HfSn2PtTe8 (P2/m)

This crystal was built from ZrSn2PtSe8 (P2/m; itself made from PtSe2 by substitution) by replacing Zr by Hf, then replacing Se by Te.

The geometry is from r2SCAN+D3(BJ) (VASP, 450 eV cutoff) under symmetry constraints. Single-point runs followed with LDA (GPAW). Values from rev-vdW-DF2 (VASP) follow a separate relaxation.

Computing times, on virtual CPUs of a shared Intel Xeon server
Method | k-points | One run
r2SCAN+D3(BJ) (VASP) | 5×4×5 | not given
r2SCAN+D3(BJ) (GPAW) | 5×4×5 | 7 min on 8 CPUs
rev-vdW-DF2 (VASP) | 5×4×5 | not given
LDA (GPAW) | 5×4×5 | 4.3 min on 4 CPUs
SCAN (VASP) | 5×4×5 | not given
SCAN+rVV10 (VASP) | 5×4×5 | not given
HSE06+D3(BJ) (VASP) | 3×2×3 | not given
One run is the wall time to compute the 12-atom cell from scratch, at fixed geometry with those k-points, plus any analysis of its bands, orbitals and charges, which differs between methods.

A machine-learned potential finds that this structure, once disturbed, distorts and gains at least 9 meV per atom. The density of states is a broadened average over interpolated bands, and can be 20% or more from the value at the Fermi level itself.

The crystal is monoclinic (P2/m). Its primitive cell in fractional coordinates:
a, b, c = 6.491, 7.99, 7.194 Å; α, β, γ = 90°, 89.8°, 90°
Te 0.2686 0 0.8203
Te 0.7496 0.7365 0.6567
Te 0.2462 0.5 0.8
Te 0.7496 0.2635 0.6567
Te 0.2504 0.2635 0.3433
Te 0.7314 0 0.1797
Te 0.2504 0.7365 0.3433
Te 0.7538 0.5 0.2
Hf 0 0 0.5
Sn 0 0.7493 0
Sn 0 0.2507 0
Pt 0 0.5 0.5

Property | r2SCAN+D3(BJ) | rev-vdW-DF2 | LDA
Formation energy (eV/atom) | −0.370 | −0.296 | n/a
Volume per atom (Å³) | 31.10 | 30.25 | n/a
Density of states within 0.4 eV of E_F (states/eV per atom) | 0.35 | 0.53 | 0.47

It has no band gap in r2SCAN+D3(BJ), and the states at the Fermi level are mainly Te p.